Computed properties of Pt5S2Se8 (P-3m1)

The starting structure is that of PtSe2 (P-3m1), with 1/5 of the Se replaced by S in one ordered arrangement.

Our DFT code relaxed the cell in PBE+D3(BJ), with our DFT code's soft PAW datasets, plane waves to 420 eV, Gaussian smearing of 0.1 eV. That geometry also served for SCAN (VASP).

Computing times, on virtual CPUs of a shared Intel Xeon (Granite Rapids) server
Method | k-points | One run
PBE+D3(BJ) (our DFT code) | 10×10×1 | 68 s on 1 CPU
SCAN (VASP) | 10×10×1 | not given
One run is the wall time to compute the 15-atom cell from scratch, at fixed geometry with those k-points, plus any analysis of its bands, orbitals and charges, which differs between methods.

The density of states is a broadened average over interpolated bands, and can be 20% or more from the value at the Fermi level itself. The formation energy's elemental references include the S8 molecule.

Trigonal, P-3m1 (No. 164), with a = 3.734 Å, c = 23.843 Å
S 2d (1/3, 2/3, 0.4524)
Se 2d (2/3, 1/3, 0.1568), 2d (1/3, 2/3, 0.2523), 2d (1/3, 2/3, 0.0478), 2d (2/3, 1/3, 0.3611)
Pt 2c (0, 0, 0.3067), 2c (0, 0, 0.1023), 1b (0, 0, 1/2)

Method | Formation energy (eV/atom) | Density of states within 0.4 eV of E_F (states/eV per atom)
PBE+D3(BJ) | −0.391 | 0.24
SCAN | n/a | 0.17

At 0 K, PBE+D3(BJ) finds no imaginary vibration at the zone centre.